Crystal record: SrCa5SSe3Te2 (Cm)

SrCa5SSe3Te2 was modelled from Ba6SSe3Te2 (C2/m) by replacing Ba by Ca, then replacing 16.7% of the Ca by Sr in an ordered pattern.

Method
We optimised the atoms and lattice with plane-wave HSE06 in VASP, keeping the symmetry. For comparison we relaxed it with r2SCAN (VASP) and the machine-learned potential SevenNet-0.

Computing times, on virtual CPUs of a shared Intel Xeon server
Method | k-points | One run
HSE06 (VASP) | 3×2×3 | 6.4 min on 16 CPUs
r2SCAN (VASP) | 6×3×6 | 3.4 min on 16 CPUs
SevenNet-0 | n/a | under 1 s on 1 CPU
One run is the wall time to compute the 12-atom cell from scratch, at fixed geometry with those k-points, plus any analysis of its bands, orbitals and charges, which differs between methods. Semilocal runs correct the energies, forces and stresses of HSE06 (VASP) for a coarse k-mesh, and a single run's time leaves them out.

Spin-orbit coupling is left out of the properties listed below, though the crystal holds Te. The formation energy's elemental references include the S8 molecule. The HSE06 k-mesh is coarse, which can put its gap about 0.1 eV off.

Structure
data_SrCa5SSe3Te2
_symmetry_space_group_name_H-M 'Cm'
_symmetry_Int_Tables_number 8
_cell_length_a 18.873
_cell_length_b 4.316
_cell_length_c 8.684
_cell_angle_alpha 90
_cell_angle_beta 103.25
_cell_angle_gamma 90
loop_
_atom_site_label
_atom_site_fract_x
_atom_site_fract_y
_atom_site_fract_z
S1 0.9997 0 0.5003
Se1 0.9967 0 0.9974
Se2 0.3345 0 0.6631
Se3 0.6657 0 0.345
Te1 0.3364 0 0.1696
Te2 0.6666 0 0.8229
Sr1 0.1612 0 0.0937
Ca1 0.8387 0 0.9047
Ca2 0.1611 0 0.569
Ca3 0.8399 0 0.4323
Ca4 0.4962 0 0.7387
Ca5 0.5032 0 0.2634

Properties
Property | HSE06 | r2SCAN | SevenNet-0
Band gap (eV) | 2.58 | 2.13 | n/a
Formation energy (eV/atom) | −2.066 | −2.172 | −1.898
Volume per atom (Å³) | 28.69 | 28.73 | 29.12
Bulk modulus (GPa) | n/a | n/a | 43

In HSE06 the gap is indirect; the valence edge is mainly Te p. SG4 typically makes a semiconductor's gap 1.2 eV too narrow. SG4 in the program VASP disagrees on the band gap, giving 1.48 eV.

Stability
At 0 K, SevenNet-0 finds no imaginary vibration in a supercell of 24 atoms. Its HSE06 energy of mixing from Ca6SSe3Te2 and Sr6SSe3Te2 in the C2/m structure is +13 meV/atom.